Relaxed structures: MgZnO2

Films of MgZnO2 with (001) faces were cut to different thicknesses. Each has the bulk's composition, and bare surfaces. The in-plane lattice was held at the bulk's, and all atoms relaxed.

The (001) surface of MgZnO2 (I41/amd), 4.3 Å film, relaxed in r2SCAN (VASP):
8
Lattice="4.2279 0 0 0 4.2279 0 0 0 15.195" pbc="T T F"
O 2.114 0 6.472
O 0 2.114 6.545
Mg 0 0 6.562
Zn 2.114 2.114 6.583
Zn 2.114 0 8.612
Mg 0 2.114 8.633
O 0 0 8.65
O 2.114 2.114 8.723

The (001) surface of MgZnO2 (I41/amd), 6.4 Å film, relaxed in r2SCAN (VASP):
12
Lattice="4.2279 0 0 0 4.2279 0 0 0 17.3236" pbc="T T F"
O 2.114 0 6.482
Mg 0 0 6.557
O 0 2.114 6.55
Zn 2.114 2.114 6.562
O 0 0 8.625
Zn 2.114 0 8.662
Mg 0 2.114 8.662
O 2.114 2.114 8.699
Zn 0 0 10.761
O 2.114 0 10.842
O 0 2.114 10.773
Mg 2.114 2.114 10.767

The (001) surface of MgZnO2 (I41/amd), 8.5 Å film, relaxed in r2SCAN (VASP):
16
Lattice="4.2279 0 0 0 4.2279 0 0 0 19.4521" pbc="T T F"
O 2.114 0 6.476
O 0 2.114 6.549
Mg 0 0 6.557
Zn 2.114 2.114 6.563
O 0 0 8.629
Zn 2.114 0 8.649
Mg 0 2.114 8.657
O 2.114 2.114 8.704
O 0 2.114 10.748
Zn 0 0 10.803
O 2.114 0 10.823
Mg 2.114 2.114 10.795
Mg 2.114 0 12.895
Zn 0 2.114 12.889
O 2.114 2.114 12.903
O 0 0 12.976

The (001) surface of MgZnO2 (I41/amd), 10.6 Å film, relaxed in r2SCAN (VASP):
20
Lattice="4.2279 0 0 0 4.2279 0 0 0 21.5807" pbc="T T F"
O 2.114 0 6.484
Mg 0 0 6.561
O 0 2.114 6.554
Zn 2.114 2.114 6.569
O 0 0 8.63
Zn 2.114 0 8.656
Mg 0 2.114 8.661
O 2.114 2.114 8.707
Zn 0 0 10.79
O 2.114 0 10.828
O 0 2.114 10.752
Mg 2.114 2.114 10.79
Mg 2.114 0 12.92
Zn 0 2.114 12.924
O 2.114 2.114 12.874
O 0 0 12.95
Mg 0 0 15.02
O 2.114 0 15.027
Zn 2.114 2.114 15.012
O 0 2.114 15.097
